Orthorhombic ZrTi2N3 from first principles

ZrTi2N3 was modelled from ZrTi2N3 (I4/mmm; itself made from TiN by substitution) by rearranging the Ti and Zr atoms into a pattern of space group Cmmm.

Method
Structure relaxed by PBEsol in the program VASP. Relaxed separately: the machine-learned potential PET-OMat-S.

Computing times, on virtual CPUs of a shared server
Method | k-points | One run
PBEsol (VASP) | 8×7×8 | 3.1 min on 4 CPUs
MS2 (VASP) | 8×7×8 | 6.1 min on 4 CPUs
PET-OMat-S | n/a | under 1 s on 1 CPU
One run is the wall time to compute the 12-atom cell from scratch, at fixed geometry with those k-points, plus any analysis of its bands, orbitals and charges, which differs between methods.

The density of states is a broadened average over interpolated bands, and can be 20% or more from the value at the Fermi level itself.

Structure
The crystal is orthorhombic (Cmmm). Its primitive cell in extended XYZ format, in Å:
12
Lattice="3.0787 0 3.0787 3.0734 0 -3.0734 -1.5394 6.5158 -1.5394" pbc="T T T"
N 3.076 6.505 0.003
N 1.539 0.054 1.539
N 1.539 4.29 1.539
N 1.537 4.354 -1.537
N 3.076 2.172 0.003
N 0 2.172 0
Ti 1.539 2.172 1.539
Ti 1.537 2.172 -1.537
Ti 3.076 4.259 0.003
Ti 3.076 0.085 0.003
Zr 0 4.319 0
Zr 0 0.025 0

Stability
At 0 K, PET-OMat-S finds no imaginary vibration in a supercell of 48 atoms. In PBEsol another ordering, of space group Fmmm, lies 9 meV/atom lower.

Properties
Formation energy (eV/atom): PBEsol gives −1.888, PET-OMat-S gives −1.735
Volume per atom (Å³): PBEsol gives 10.28, PET-OMat-S gives 10.60
Bulk modulus (GPa): PET-OMat-S gives 246
Density of states within 0.4 eV of E_F (states/eV per atom): PBEsol gives 0.40

It has no band gap in PBEsol, and the states at the Fermi level are mainly Ti d.